Relaxed structures: MgLa2InN

In MgLa2InN, one Mg atom in 6 was replaced by Fe, Cd or Pb. All runs used one cell of 30 atoms, in which the atoms and the lattice relaxed.

MgLa2InN (P4/mmm), relaxed in HSE06:
{"group": "P4/mmm", "cell": {"a": 5.145, "c": 4.517}, "sites": [["In", "1c", 0.5, 0.5, 0], ["La", "2e", 0, 0.5, 0.5], ["Mg", "1a", 0, 0, 0], ["N", "1b", 0, 0, 0.5]]}

MgLa2InN (P4/mmm), relaxed in HISS:
{"group": "P4/mmm", "cell": {"a": 5.153, "c": 4.501}, "sites": [["In", "1c", 0.5, 0.5, 0], ["La", "2e", 0, 0.5, 0.5], ["Mg", "1a", 0, 0, 0], ["N", "1b", 0, 0, 0.5]]}

Fe substituting for Mg in MgLa2InN (P4/mmm), 1 in 6, spin-polarized, relaxed in r2SCAN:
{"group": "I4/mmm", "cell": {"a": 7.37, "c": 26.221}, "sites": [["Fe", "2a", 0, 0, 0], ["In", "4c", 0, 0.5, 0], ["In", "8g", 0, 0.5, 0.1653], ["La", "8f", 0.25, 0.25, 0.25], ["La", "16m", 0.2498, 0.2498, 0.0801], ["Mg", "2b", 0, 0, 0.5], ["Mg", "4e", 0, 0, 0.1653], ["Mg", "4e", 0, 0, 0.3345], ["N", "4e", 0, 0, 0.0744], ["N", "4e", 0, 0, 0.25], ["N", "4e", 0, 0, 0.4168]]}

Fe substituting for Mg in MgLa2InN (P4/mmm), 1 in 6, spin-polarized, relaxed in PBEsol:
{"group": "I4/mmm", "cell": {"a": 7.254, "c": 26.037}, "sites": [["Fe", "2a", 0, 0, 0], ["In", "4c", 0, 0.5, 0], ["In", "8g", 0, 0.5, 0.165], ["La", "8f", 0.25, 0.25, 0.25], ["La", "16m", 0.2496, 0.2496, 0.0796], ["Mg", "2b", 0, 0, 0.5], ["Mg", "4e", 0, 0, 0.165], ["Mg", "4e", 0, 0, 0.3346], ["N", "4e", 0, 0, 0.0729], ["N", "4e", 0, 0, 0.25], ["N", "4e", 0, 0, 0.417]]}

Fe substituting for Mg in MgLa2InN (P4/mmm), 1 in 6, spin-polarized, relaxed in HSE06:
{"group": "I4/mmm", "cell": {"a": 7.346, "c": 26.323}, "sites": [["Fe", "2a", 0, 0, 0], ["In", "4c", 0, 0.5, 0], ["In", "8g", 0, 0.5, 0.1655], ["La", "8f", 0.25, 0.25, 0.25], ["La", "16m", 0.2497, 0.2497, 0.4192], ["Mg", "2b", 0, 0, 0.5], ["Mg", "4e", 0, 0, 0.1655], ["Mg", "4e", 0, 0, 0.3342], ["N", "4e", 0, 0, 0.0756], ["N", "4e", 0, 0, 0.2499], ["N", "4e", 0, 0, 0.4167]]}

Fe substituting for Mg in MgLa2InN (P4/mmm), 1 in 6, spin-polarized, relaxed in HISS (doubtful):
{"group": "I4/mmm", "cell": {"a": 7.352, "c": 26.308}, "sites": [["Fe", "2a", 0, 0, 0], ["In", "4c", 0, 0.5, 0], ["In", "8g", 0, 0.5, 0.1657], ["La", "8f", 0.25, 0.25, 0.25], ["La", "16m", 0.25, 0.25, 0.4188], ["Mg", "2b", 0, 0, 0.5], ["Mg", "4e", 0, 0, 0.1657], ["Mg", "4e", 0, 0, 0.3341], ["N", "4e", 0, 0, 0.0772], ["N", "4e", 0, 0, 0.25], ["N", "4e", 0, 0, 0.4167]]}

Cd substituting for Mg in MgLa2InN (P4/mmm), 1 in 6, relaxed in r2SCAN:
{"group": "I4/mmm", "cell": {"a": 7.229, "c": 27.789}, "sites": [["Cd", "2a", 0, 0, 0], ["In", "4c", 0, 0.5, 0], ["In", "8g", 0, 0.5, 0.1675], ["La", "8f", 0.25, 0.25, 0.25], ["La", "16m", 0.2476, 0.2476, 0.0841], ["Mg", "2b", 0, 0, 0.5], ["Mg", "4e", 0, 0, 0.1696], ["Mg", "4e", 0, 0, 0.3337], ["N", "4e", 0, 0, 0.094], ["N", "4e", 0, 0, 0.2499], ["N", "4e", 0, 0, 0.415]]}

Cd substituting for Mg in MgLa2InN (P4/mmm), 1 in 6, relaxed in PBEsol:
{"group": "I4/mmm", "cell": {"a": 7.136, "c": 27.506}, "sites": [["Cd", "2a", 0, 0, 0], ["In", "4c", 0, 0.5, 0], ["In", "8g", 0, 0.5, 0.1673], ["La", "8f", 0.25, 0.25, 0.25], ["La", "16m", 0.2477, 0.2477, 0.0838], ["Mg", "2b", 0, 0, 0.5], ["Mg", "4e", 0, 0, 0.1694], ["Mg", "4e", 0, 0, 0.3338], ["N", "4e", 0, 0, 0.0927], ["N", "4e", 0, 0, 0.2501], ["N", "4e", 0, 0, 0.4157]]}

Cd substituting for Mg in MgLa2InN (P4/mmm), 1 in 6, relaxed in HSE06:
{"group": "I4/mmm", "cell": {"a": 7.223, "c": 27.706}, "sites": [["Cd", "2a", 0, 0, 0], ["In", "4c", 0, 0.5, 0], ["In", "8g", 0, 0.5, 0.1675], ["La", "8f", 0.25, 0.25, 0.25], ["La", "16m", 0.2481, 0.2481, 0.0843], ["Mg", "2b", 0, 0, 0.5], ["Mg", "4e", 0, 0, 0.1693], ["Mg", "4e", 0, 0, 0.3335], ["N", "4e", 0, 0, 0.0926], ["N", "4e", 0, 0, 0.2499], ["N", "4e", 0, 0, 0.4155]]}

Pb substituting for Mg in MgLa2InN (P4/mmm), 1 in 6, relaxed in r2SCAN:
{"group": "I4/mmm", "cell": {"a": 7.249, "c": 27.777}, "sites": [["In", "4c", 0, 0.5, 0], ["In", "8g", 0, 0.5, 0.1678], ["La", "8f", 0.25, 0.25, 0.25], ["La", "16m", 0.2496, 0.2496, 0.0846], ["Mg", "2b", 0, 0, 0.5], ["Mg", "4e", 0, 0, 0.1697], ["Mg", "4e", 0, 0, 0.3329], ["N", "4e", 0, 0, 0.0946], ["N", "4e", 0, 0, 0.2498], ["N", "4e", 0, 0, 0.413], ["Pb", "2a", 0, 0, 0]]}

Pb substituting for Mg in MgLa2InN (P4/mmm), 1 in 6, relaxed in PBEsol:
{"group": "I4/mmm", "cell": {"a": 7.149, "c": 27.575}, "sites": [["In", "4c", 0, 0.5, 0], ["In", "8g", 0, 0.5, 0.1677], ["La", "8f", 0.25, 0.25, 0.25], ["La", "16m", 0.2497, 0.2497, 0.0843], ["Mg", "2b", 0, 0, 0.5], ["Mg", "4e", 0, 0, 0.1696], ["Mg", "4e", 0, 0, 0.333], ["N", "4e", 0, 0, 0.094], ["N", "4e", 0, 0, 0.2498], ["N", "4e", 0, 0, 0.4134], ["Pb", "2a", 0, 0, 0]]}

Pb substituting for Mg in MgLa2InN (P4/mmm), 1 in 6, relaxed in HSE06:
{"group": "I4/mmm", "cell": {"a": 7.234, "c": 27.749}, "sites": [["In", "4c", 0, 0.5, 0], ["In", "8g", 0, 0.5, 0.1678], ["La", "8f", 0.25, 0.25, 0.25], ["La", "16m", 0.2496, 0.2496, 0.0848], ["Mg", "2b", 0, 0, 0.5], ["Mg", "4e", 0, 0, 0.1696], ["Mg", "4e", 0, 0, 0.3329], ["N", "4e", 0, 0, 0.0943], ["N", "4e", 0, 0, 0.2497], ["N", "4e", 0, 0, 0.4129], ["Pb", "2a", 0, 0, 0]]}
